Relaxed structures: Zr4Ti2NbN7

Biaxial strain was applied to Zr4Ti2NbN7 in the (0001) plane. Positive strain is tensile. Indices refer to the conventional cell of the ordered crystal (R-3m). The atoms and the rest of the lattice relaxed, so that the only stress is the imposed one.

Zr4Ti2NbN7 (R-3m), -1% biaxial strain in the (0001) plane, relaxed in PBE (VASP):
{"group": "R-3m", "cell": {"a": 3.136, "c": 54.734}, "sites": [["N", "3a", 0, 0, 0], ["N", "6c", 0, 0, 0.1432], ["N", "6c", 0, 0, 0.2834], ["N", "6c", 0, 0, 0.4333], ["Nb", "3b", 0, 0, 0.5], ["Ti", "6c", 0, 0, 0.2117], ["Zr", "6c", 0, 0, 0.0748], ["Zr", "6c", 0, 0, 0.3582]]}

Zr4Ti2NbN7 (R-3m), -0.5% biaxial strain in the (0001) plane, relaxed in PBE (VASP):
{"group": "R-3m", "cell": {"a": 3.152, "c": 54.498}, "sites": [["N", "3a", 0, 0, 0], ["N", "6c", 0, 0, 0.1433], ["N", "6c", 0, 0, 0.2833], ["N", "6c", 0, 0, 0.4333], ["Nb", "3b", 0, 0, 0.5], ["Ti", "6c", 0, 0, 0.2117], ["Zr", "6c", 0, 0, 0.0748], ["Zr", "6c", 0, 0, 0.3582]]}

Zr4Ti2NbN7 (R-3m), +0.5% biaxial strain in the (0001) plane, relaxed in PBE (VASP):
{"group": "R-3m", "cell": {"a": 3.183, "c": 54.01}, "sites": [["N", "3a", 0, 0, 0], ["N", "6c", 0, 0, 0.1434], ["N", "6c", 0, 0, 0.2833], ["N", "6c", 0, 0, 0.4332], ["Nb", "3b", 0, 0, 0.5], ["Ti", "6c", 0, 0, 0.2115], ["Zr", "6c", 0, 0, 0.0749], ["Zr", "6c", 0, 0, 0.3583]]}

Zr4Ti2NbN7 (R-3m), +1% biaxial strain in the (0001) plane, relaxed in PBE (VASP):
{"group": "R-3m", "cell": {"a": 3.199, "c": 53.764}, "sites": [["N", "3a", 0, 0, 0], ["N", "6c", 0, 0, 0.1435], ["N", "6c", 0, 0, 0.2832], ["N", "6c", 0, 0, 0.4332], ["Nb", "3b", 0, 0, 0.5], ["Ti", "6c", 0, 0, 0.2114], ["Zr", "6c", 0, 0, 0.0749], ["Zr", "6c", 0, 0, 0.3583]]}

Zr4Ti2NbN7 (R-3m), +1% biaxial strain in the (0001) plane, other dimensions held, relaxed in PBE (VASP):
{"group": "R-3m", "cell": {"a": 3.199, "c": 54.256}, "sites": [["N", "3a", 0, 0, 0], ["N", "6c", 0, 0, 0.1434], ["N", "6c", 0, 0, 0.2833], ["N", "6c", 0, 0, 0.4331], ["Nb", "3b", 0, 0, 0.5], ["Ti", "6c", 0, 0, 0.2115], ["Zr", "6c", 0, 0, 0.0749], ["Zr", "6c", 0, 0, 0.3583]]}
